Relaxed structures: CdZnS2

One point defect at a time was put into CdZnS2: Cd-on-Zn antisite; S interstitial. The perfect cell has 32 atoms. Its lattice was held, and the atoms relaxed.

A neutral Cd-on-Zn antisite in CdZnS2 (P63mc), 32-atom cell, relaxed in PBE (GPAW):
{"group": "P3m1", "cell": {"a": 8.009, "c": 13.21}, "sites": [["Cd", "1a", 0, 0, 0.2535], ["Cd", "1b", "1/3", "2/3", 0.4997], ["Cd", "1c", "2/3", "1/3", 0.7522], ["Cd", "3d", 0.1642, 0.3285, 0.7551], ["Cd", "3d", 0.5012, 0.0024, 0.2495], ["S", "1a", 0, 0, 0.4462], ["S", "1b", "1/3", "2/3", 0.1776], ["S", "1b", "1/3", "2/3", 0.69], ["S", "1c", "2/3", "1/3", 0.9453], ["S", "3d", 0.1663, 0.3326, 0.9473], ["S", "3d", 0.3314, 0.1657, 0.1761], ["S", "3d", 0.3331, 0.1665, 0.677], ["S", "3d", 0.5083, 0.0166, 0.4414], ["Zn", "1b", "1/3", "2/3", 0.9997], ["Zn", "3d", 0.3332, 0.1666, 0.9994], ["Zn", "3d", 0.3336, 0.1668, 0.4994]]}

A neutral S interstitial in CdZnS2 (P63mc), 32-atom cell, relaxed in PBE (GPAW):
33
Lattice="8.0086 0 0 -4.0043 6.9356 0 0 0 13.2103" pbc="T T T"
Zn 1.978 3.378 0.032
Zn 3.982 6.859 0.071
S 0.016 6.544 2.231
S 5.986 3.411 2.32
S 1.968 3.319 2.37
S 3.966 6.889 2.419
Cd 4.001 1.99 2.863
Cd -0.08 2.263 3.436
Cd 2.058 5.608 3.441
Cd -2.062 5.7 3.401
S 4.777 1.502 5.282
S 3.963 3.399 5.676
S -1.972 6.013 5.931
S -0.037 2.437 5.985
S 2.058 5.767 5.982
Zn -0.03 0.114 6.66
Zn 1.898 3.509 6.737
Zn -1.954 3.788 6.729
Zn 0.05 6.827 6.727
S 4.01 0.007 9.024
S 2.021 3.419 9.044
S 5.984 3.476 9.017
S 3.999 6.928 8.998
Cd 0.012 4.598 9.94
Cd 1.981 1.112 10.029
Cd 6.027 1.155 9.995
Cd 3.989 4.632 10.018
S 5.993 1.076 12.53
S 0.003 4.487 12.452
S 1.997 1.051 12.556
S 3.984 4.556 12.555
Zn 0 6.772 13.142
Zn 6.014 3.405 13.208
